Relaxed structures: Ba3HfTi2O9

In Ba3HfTi2O9, every Ti atom was replaced by Zr or Sn. Each began in the structure of Ba3HfTi2O9, and the atoms and the lattice relaxed within its symmetry.

Ba3HfTi2O9 (Pmm2), unstable to distortion according to a learned potential, relaxed in PBE (VASP):
{"group": "Pmm2", "cell": {"a": 4.086, "b": 12.131, "c": 4.183}, "sites": [["Ba", "1d", 0.5, 0.5, 0.4086], ["Ba", "2h", 0.5, 0.1738, 0.4175], ["Hf", "1a", 0, 0, 0.9261], ["O", "1a", 0, 0, 0.4296], ["O", "1b", 0, 0.5, 0.9434], ["O", "1c", 0.5, 0, 0.9302], ["O", "2g", 0, 0.1747, 0.9382], ["O", "2g", 0, 0.3366, 0.4575], ["O", "2h", 0.5, 0.3364, 0.9348], ["Ti", "2g", 0, 0.3367, 0.8931]]}

Ba3HfZr2O9 (P4/mmm), relaxed in PBE (VASP):
{"group": "P4/mmm", "cell": {"a": 4.216, "c": 12.651}, "sites": [["Ba", "1d", 0.5, 0.5, 0.5], ["Ba", "2h", 0.5, 0.5, 0.1656], ["Hf", "1a", 0, 0, 0], ["O", "1b", 0, 0, 0.5], ["O", "2f", 0, 0.5, 0], ["O", "2g", 0, 0, 0.1652], ["O", "4i", 0, 0.5, 0.3328], ["Zr", "2g", 0, 0, 0.3327]]}

Ba3HfSn2O9 (P4/mmm), relaxed in PBE (VASP):
{"group": "P4/mmm", "cell": {"a": 4.19, "c": 12.508}, "sites": [["Ba", "1d", 0.5, 0.5, 0.5], ["Ba", "2h", 0.5, 0.5, 0.1679], ["Hf", "1a", 0, 0, 0], ["O", "1b", 0, 0, 0.5], ["O", "2f", 0, 0.5, 0], ["O", "2g", 0, 0, 0.1668], ["O", "4i", 0, 0.5, 0.3328], ["Sn", "2g", 0, 0, 0.3332]]}

Ba3HfZr2O9 (Pmm2), held on the lattice of Ba3HfTi2O9, relaxed in PBE (VASP):
{"group": "Pmm2", "cell": {"a": 4.086, "b": 12.131, "c": 4.183}, "sites": [["Ba", "1d", 0.5, 0.5, 0.428], ["Ba", "2h", 0.5, 0.1661, 0.4279], ["Hf", "1a", 0, 0, 0.9279], ["O", "1a", 0, 0, 0.428], ["O", "1b", 0, 0.5, 0.928], ["O", "1c", 0.5, 0, 0.928], ["O", "2g", 0, 0.1656, 0.9281], ["O", "2g", 0, 0.333, 0.428], ["O", "2h", 0.5, 0.333, 0.928], ["Zr", "2g", 0, 0.3328, 0.928]]}
